MgV2O5 (Cmcm)

The starting structure is Materials Project mp-19003.

VASP relaxed the atoms and the lattice in PBE+U, with PBE PAW potentials (O, Mg, V_pv), a 520 eV cutoff, Gaussian smearing of 0.05 eV, U = 3.25 eV on V d and 7×7×2 k-points along the computed cell's own vectors. r2SCAN was run once at that geometry, with no U, from the same starting spins. The spins are collinear and spin–orbit coupling is left out, so no moment has an orbital part. An atom's moment is the part within a sphere round it, so the atoms' moments needn't add up to the cell's. In a test, such moments on V to Ni lay typically 0.2 to 0.4 μB from measured ordered moments. In a test, a search of spin orders like the one below ended with antiparallel spins for three in four known antiferromagnets, and with parallel ones for seven in eight ferromagnets.

Computing times, on virtual CPUs of a shared Intel Xeon server
Method | k-points | Work | Runs | Total CPU time
PBE+U (VASP) | 7×7×2 | 1 cell of 16 atoms, relaxed | 6 | 82 min
r2SCAN (VASP) | 7×7×2 | 1 cell of 16 atoms, fixed geometry | 1 | 55 min
A total includes any relaxation, mostly from another method's geometry, and further runs for band edges, spin states, other properties or references, whose cells and meshes can differ.

The PBE+U formation energy is against the pure elements, each relaxed by the same method but with no U on V. It includes the fitted corrections of Wang et al. (2021) that the Materials Project uses: −0.687 eV for each O and −1.700 eV for each V. In a test on known compounds, such values lay typically 0.05 eV per atom from measured enthalpies, and over 0.18 in one case of ten. It doesn't show whether the crystal is stable against other compounds.

The crystal is orthorhombic (Cmcm). Its 16-atom cell in extended XYZ format, in Å:
16
Lattice="1.8608 -5.0796 0 1.8608 5.0796 0 0 0 11.2205" pbc="T T T"
O 1.861 2.004 2.805
O 1.861 -2.004 8.415
O 1.861 -2.689 0.869
O 1.861 2.689 10.351
O 1.861 2.689 6.48
O 1.861 -2.689 4.741
O 1.861 -4.671 7.05
O 1.861 4.671 4.17
O 1.861 -4.671 9.781
O 1.861 4.671 1.44
Mg 1.861 3.967 8.415
Mg 1.861 -3.967 2.805
V 1.861 -3.042 6.707
V 1.861 3.042 4.514
V 1.861 3.042 1.097
V 1.861 -3.042 10.124

Spin moments in μB, in the same order of atoms:
PBE+U: 0.00 0.00 0.01 0.01 −0.01 −0.01 −0.09 −0.09 0.09 0.09 0.00 0.00 1.06 1.06 −1.06 −1.06
r2SCAN: 0.00 0.00 0.00 0.00 0.00 0.00 −0.10 −0.10 0.10 0.10 0.00 0.00 1.04 1.04 −1.04 −1.04

Net spin moment of the 16-atom cell: PBE+U gives 0.00 μB, r2SCAN gives 0.00 μB
Formation energy: PBE+U gives −2.643 eV/atom
Volume: PBE+U gives 13.26 Å³ per atom

In PBE+U the state given has antiparallel spins that cancel, and a gap at the computed k-points. Its spins started with sizes of 3 μB on V. The crystal was first relaxed from a start with parallel spins, and two other patterns of signs were then tried at that geometry. The lower lay 3 meV per atom of V below the first state, so it was relaxed in its turn and is the one given. The first had parallel spins, with a net moment of 4.00 μB for this cell. So small a difference leaves the true order open. The relaxation kept the symmetry of the atoms and their starting spins. Any distortions of under 0.02 Å were then averaged out.

The measured lattice constant a is 3.692 Å (quoted by Spitaler, 2006), while PBE+U gives 3.722 Å. The measured lattice constant b is 9.97 Å (quoted by Spitaler, 2006), while PBE+U gives 10.159 Å. The measured lattice constant c is 11.02 Å (quoted by Spitaler, 2006), while PBE+U gives 11.221 Å.